Relaxed structures: W2SSeTe2

One point defect at a time was put into W2SSeTe2: Se vacancy; W vacancy (next to 3 S and 3 Te); Te-on-W antisite (next to 3 S and 3 Te). The perfect cell has 24 atoms. Its lattice was held, and the atoms relaxed.

A neutral Te-on-W antisite (next to 3 S and 3 Te) in W2SSeTe2 (P3m1), 24-atom cell, relaxed in r2SCAN+rVV10 (VASP):
24
Lattice="3.3861 -5.8649 0 -6.7722 0 0 0 0 -13.5565" pbc="T T T"
S 1.684 -4.671 -12.407
S -3.513 -2.162 -11.969
S 0.106 -2.164 -11.97
S -1.703 -4.977 -11.835
Te -1.701 -0.557 -10.732
W -3.679 -4.008 -10.476
W 0.275 -4.009 -10.477
W -5.091 -1.173 -10.495
Te -1.703 -4.945 -8.73
Te -3.382 -2.058 -8.512
Te -0.026 -2.06 -8.512
Te 1.682 -4.625 -8.148
Te -3.383 -3.886 -4.985
Te -0.018 -3.886 -4.985
Te -5.087 -0.963 -5.013
Te -1.701 -0.953 -4.989
W -1.7 -4.884 -3.126
W 1.686 -4.86 -3.121
W -3.4 -1.927 -3.122
W -0.002 -1.927 -3.122
Se -3.379 -3.885 -1.509
Se -0.022 -3.886 -1.509
Se -5.087 -0.96 -1.485
Se -1.701 -0.956 -1.499

A neutral Te-on-W antisite (next to 3 S and 3 Te) in W2SSeTe2 (P3m1), 24-atom cell, relaxed in rev-vdW-DF2 (VASP):
24
Lattice="3.382 -5.8579 0 -6.7641 0 0 0 0 -13.4577" pbc="T T T"
S 1.682 -4.652 -12.329
S -3.517 -2.163 -11.91
S 0.117 -2.163 -11.91
S -1.701 -4.955 -11.76
Te -1.7 -0.587 -10.652
W -3.663 -4.003 -10.394
W 0.263 -4.003 -10.394
W -5.082 -1.152 -10.409
Te -1.7 -4.932 -8.62
Te -3.379 -2.047 -8.413
Te -0.02 -2.048 -8.413
Te 1.682 -4.658 -8.06
Te -3.379 -3.88 -4.99
Te -0.02 -3.88 -4.989
Te -5.082 -0.963 -5.021
Te -1.699 -0.952 -4.991
W -1.7 -4.881 -3.112
W 1.683 -4.853 -3.105
W -3.398 -1.924 -3.105
W -0.001 -1.924 -3.105
Se -3.375 -3.882 -1.475
Se -0.024 -3.882 -1.475
Se -1.7 -0.954 -1.464
Se -5.082 -0.958 -1.447
